Computed properties of Rb2AgInBr5Cl (I4mm)

This crystal was derived from Cs2AgInBr6 (Fm-3m) by replacing Cs by Rb, then replacing 16.7% of the Br by Cl in an ordered pattern.

VASP relaxed the cell in PBEsol, with PBE PAW potentials (Cl, Br, Rb_sv, Ag, In_d), a 450 eV cutoff, Gaussian smearing of 0.02 eV. A copy was also relaxed with the machine-learned potential PET-MAD-S 1.6.

Computing times, on virtual CPUs of a shared server
Method | k-points | One run
PBEsol (VASP) | 5×5×5 | 4.2 min on 1 CPU
PET-MAD-S 1.6 | n/a | under 1 s on 1 CPU
One run is the wall time to compute the 10-atom cell from scratch, at fixed geometry with those k-points, plus any analysis of its bands, orbitals and charges, which differs between methods.

A machine-learned potential finds that this structure, once disturbed, distorts and gains at least 11 meV per atom. The formation energy's elemental references include the Br2 molecule.

data_Rb2AgInBr5Cl
_symmetry_space_group_name_H-M 'I4mm'
_symmetry_Int_Tables_number 107
_cell_length_a 7.682
_cell_length_b 7.682
_cell_length_c 10.575
_cell_angle_alpha 90
_cell_angle_beta 90
_cell_angle_gamma 90
loop_
_atom_site_label
_atom_site_fract_x
_atom_site_fract_y
_atom_site_fract_z
Cl1 0 0 0.2428
Br1 0.2469 0.2469 0.0033
Br2 0 0 0.7505
Ag1 0 0 0.4894
In1 0 0 0.0028
Rb1 0 0.5 0.2506

In has 5 Br at 2.67 to 2.68 and 1 Cl at 2.54 Å; Ag has 5 Br at 2.75 to 2.76 and 1 Cl at 2.61 Å.

Property | Method and value
Band gap (eV) | PBEsol gives 0.09
Formation energy (eV/atom) | PBEsol gives −1.263, PET-MAD-S 1.6 gives −1.470
Volume per atom (Å³) | PBEsol gives 31.20, PET-MAD-S 1.6 gives 32.18

The PBEsol gap is so narrow that the bands may be crossed or inverted.

At 0 K, PET-MAD-S 1.6 finds it unstable, with imaginary vibration at the zone centre (down to 45i cm⁻¹).